Relaxed structures: GeTe

Films of GeTe with (100) faces were cut to different thicknesses. Each has the bulk's composition, and bare surfaces. The in-plane lattice was held at the bulk's, and all atoms relaxed.

The (100) surface of GeTe (Fm-3m), 18.0 Å film, relaxed in PBEsol (VASP):
12
Lattice="4.1752 0 0 0 4.1749 0 0 0 27.9924" pbc="T T F"
Te 3.044 3.131 6.564
Ge 1.156 1.044 6.822
Ge 3.205 3.131 9.356
Te 0.967 1.044 9.565
Te 3.088 3.131 12.49
Ge 1.189 1.044 12.661
Ge 3.276 3.131 15.332
Te 1 1.044 15.503
Te 3.055 3.131 18.427
Ge 1.117 1.044 18.637
Ge 3.244 3.131 21.17
Te 0.956 1.044 21.429
